Crystal record: GeSc2SeS3 (Imm2)

This crystal was derived from GeSb2Te4 (I-4m2) by replacing Sb by Sc, then replacing Te by Se, then replacing 75% of the Se by S in an ordered pattern.

We optimised the atoms and lattice with plane-wave PBE in VASP, keeping the symmetry. For comparison we relaxed it with the machine-learned potential PET-OMAD-S.

Computing times, on virtual CPUs of a shared server
Method | k-points | One run
PBE (VASP) | 6×6×6 | 4 min on 1 CPU
PET-OMAD-S | n/a | under 1 s on 1 CPU
One run is the wall time to compute the 7-atom cell from scratch, at fixed geometry with those k-points, plus any analysis of its bands, orbitals and charges, which differs between methods.

The formation energy's elemental references include the S8 molecule.

data_GeSc2SeS3
_symmetry_space_group_name_H-M 'Imm2'
_symmetry_Int_Tables_number 44
_cell_length_a 5.336
_cell_length_b 5.362
_cell_length_c 10.662
_cell_angle_alpha 90
_cell_angle_beta 90
_cell_angle_gamma 90
loop_
_atom_site_label
_atom_site_fract_x
_atom_site_fract_y
_atom_site_fract_z
Ge1 0 0 0.0229
Sc1 0 0 0.5035
Sc2 0 0.5 0.2507
S1 0 0.5 0.4889
S2 0 0 0.2541
Se1 0.5 0 0.4962
S3 0 0 0.7338

Ge has 4 S at 2.47 to 3.08 and 2 Se at 2.70 Å.

Property | PBE | PET-OMAD-S
Band gap (eV) | 0.46 | n/a
Formation energy (eV/atom) | −1.285 | −1.351
Volume per atom (Å³) | 21.79 | 20.60
Bulk modulus (GPa) | n/a | 65
Harmonic-mean electron mass (m_e) | 0.484 | n/a
Harmonic-mean hole mass (m_e) | 0.21 | n/a

In PBE the gap is indirect; the valence edge is mainly Se p and Ge s; the conduction edge is mainly Sc d.

At 0 K, PET-OMAD-S finds no imaginary vibration in a supercell of 56 atoms. Its PBE energy of mixing from GeSc2Se4 and GeSc2S4 in the I-4m2 structure is +18 meV/atom.